Relaxed structures: Mg2ZnO3

One point defect at a time was put into Mg2ZnO3: O vacancy (next to 3 Mg and 3 Zn); O vacancy (next to 6 Mg); Zn vacancy. The perfect cell has 24 atoms. Its lattice was held, and the atoms relaxed.

Mg2ZnO3 (P-3m1), relaxed in r2SCAN+D3(BJ)-ATM:
{"group": "P-3m1", "cell": {"a": 2.983, "c": 7.286}, "sites": [["Mg", "2d", "1/3", "2/3", 0.1659], ["O", "1a", 0, 0, 0], ["O", "2d", "1/3", "2/3", 0.6718], ["Zn", "1b", 0, 0, 0.5]]}

A neutral O vacancy (next to 3 Mg and 3 Zn) in Mg2ZnO3 (P-3m1), 24-atom cell, relaxed in r2SCAN:
{"group": "P3m1", "cell": {"a": 5.983, "c": 7.306}, "sites": [["Mg", "1a", 0, 0, 0.1636], ["Mg", "1b", "1/3", "2/3", 0.8288], ["Mg", "3d", 0.0039, 0.5019, 0.1696], ["Mg", "3d", 0.3435, 0.1717, 0.8379], ["O", "1b", "1/3", "2/3", 0.3316], ["O", "1c", "2/3", "1/3", 0.0004], ["O", "3d", 0.1658, 0.3315, 0.9945], ["O", "3d", 0.3357, 0.1678, 0.3217], ["O", "3d", 0.5014, 0.0028, 0.6714], ["Zn", "1c", "2/3", "1/3", 0.4951], ["Zn", "3d", 0.1546, 0.3092, 0.5081]]}

A neutral O vacancy (next to 3 Mg and 3 Zn) in Mg2ZnO3 (P-3m1), 24-atom cell, relaxed in r2SCAN+D3(BJ)-ATM:
{"group": "P3m1", "cell": {"a": 5.965, "c": 7.286}, "sites": [["Mg", "1b", "1/3", "2/3", 0.1636], ["Mg", "1c", "2/3", "1/3", 0.8289], ["Mg", "3d", 0.1618, 0.3235, 0.8377], ["Mg", "3d", 0.3373, 0.1686, 0.1694], ["O", "1a", 0, 0, 0.0004], ["O", "1c", "2/3", "1/3", 0.3318], ["O", "3d", 0.0018, 0.5009, 0.9945], ["O", "3d", 0.1655, 0.3311, 0.3217], ["O", "3d", 0.3306, 0.1653, 0.6714], ["Zn", "1a", 0, 0, 0.495], ["Zn", "3d", 0.0245, 0.5122, 0.5083]]}

A neutral O vacancy (next to 6 Mg) in Mg2ZnO3 (P-3m1), 24-atom cell, relaxed in r2SCAN:
{"group": "P-3m1", "cell": {"a": 5.983, "c": 7.306}, "sites": [["Mg", "2d", "1/3", "2/3", 0.1653], ["Mg", "6i", 0.1676, 0.3351, 0.8326], ["O", "2d", "1/3", "2/3", 0.6723], ["O", "3e", 0, 0.5, 0], ["O", "6i", 0.167, 0.3341, 0.3292], ["Zn", "1b", 0, 0, 0.5], ["Zn", "3f", 0, 0.5, 0.5]]}

A neutral O vacancy (next to 6 Mg) in Mg2ZnO3 (P-3m1), 24-atom cell, relaxed in r2SCAN+D3(BJ)-ATM:
{"group": "P-3m1", "cell": {"a": 5.965, "c": 7.286}, "sites": [["Mg", "2d", "1/3", "2/3", 0.1652], ["Mg", "6i", 0.1674, 0.3349, 0.8328], ["O", "2d", "1/3", "2/3", 0.6724], ["O", "3e", 0, 0.5, 0], ["O", "6i", 0.167, 0.334, 0.329], ["Zn", "1b", 0, 0, 0.5], ["Zn", "3f", 0, 0.5, 0.5]]}

A neutral Zn vacancy in Mg2ZnO3 (P-3m1), 24-atom cell, spin-polarized, relaxed in r2SCAN:
{"group": "P-3m1", "cell": {"a": 5.983, "c": 7.306}, "sites": [["Mg", "2d", "1/3", "2/3", 0.1585], ["Mg", "6i", 0.1641, 0.3281, 0.8277], ["O", "1a", 0, 0, 0], ["O", "2d", "1/3", "2/3", 0.6724], ["O", "3e", 0, 0.5, 0], ["O", "6i", 0.1764, 0.3528, 0.3278], ["Zn", "3f", 0, 0.5, 0.5]]}

A neutral Zn vacancy in Mg2ZnO3 (P-3m1), 24-atom cell, spin-polarized, relaxed in r2SCAN+D3(BJ)-ATM:
{"group": "P-3m1", "cell": {"a": 5.965, "c": 7.286}, "sites": [["Mg", "2d", "1/3", "2/3", 0.1586], ["Mg", "6i", 0.164, 0.3281, 0.8278], ["O", "1a", 0, 0, 0], ["O", "2d", "1/3", "2/3", 0.6725], ["O", "3e", 0, 0.5, 0], ["O", "6i", 0.1762, 0.3524, 0.3281], ["Zn", "3f", 0, 0.5, 0.5]]}
